Computed properties of Nb3Pd2 (I4/mmm)

The starting structure is a calculated one from the Alexandria database (agm003287804).

We optimised the atoms and lattice with plane-wave r2SCAN in our DFT code, keeping the symmetry. We then ran the hybrid HSE06 (our DFT code) on the result. For comparison we relaxed it with PBEsol (our DFT code) and the machine-learned potential SevenNet-l3i5.

Computing times, on virtual CPUs of a shared AMD EPYC server
Method | k-points | One run
r2SCAN (our DFT code) | 12×12×12 | 50 s on 1 CPU
r2SCAN (VASP) | 12×12×12 | not given
PBEsol (our DFT code) | 12×12×12 | 37 s on 1 CPU
r2SCAN+SOC (our DFT code) | 12×12×12 | 73 s on 2 CPUs
MS-B86bl (VASP) | 12×12×12 | not given
HSE06 (our DFT code) | 11×11×11 | 35 s on 12 CPUs
HISS (our DFT code) | 11×11×11 | 41 s on 12 CPUs
SevenNet-l3i5 | n/a | under 1 s on 1 CPU
One run is the wall time to compute the 5-atom cell from scratch, at fixed geometry with those k-points, plus any analysis of its bands, orbitals and charges, which differs between methods.

HSE06 tends to make a metal's bands too wide and its moments too large, so a GGA is often nearer to measurement. The density of states is a broadened average over interpolated bands, and can be 20% or more from the value at the Fermi level itself.

The crystal is tetragonal, I4/mmm (No. 139), with a = 2.800 Å, c = 21.094 Å. Its sites are Nb 2a (0, 0, 0), 4e (0, 0, 0.1954); Pd 4e (0, 0, 0.4033).

Formation energy (eV/atom): r2SCAN gives −0.260, PBEsol gives −0.273, SevenNet-l3i5 gives −0.219
Volume per atom (Å³): r2SCAN gives 16.54, PBEsol gives 16.15, SevenNet-l3i5 gives 16.91
Bulk modulus (GPa): SevenNet-l3i5 gives 188
Density of states at E_F (states/eV per atom): r2SCAN gives 0.76, HSE06 gives 0.63, PBEsol gives 0.78
Highest phonon at Γ (cm⁻¹): PBEsol gives 239, SevenNet-l3i5 gives 210

It has no band gap in r2SCAN, and the states at the Fermi level are mainly Nb d. It has none in HSE06 or HISS either.

At 0 K, PBEsol finds almost no stiffness against one strain.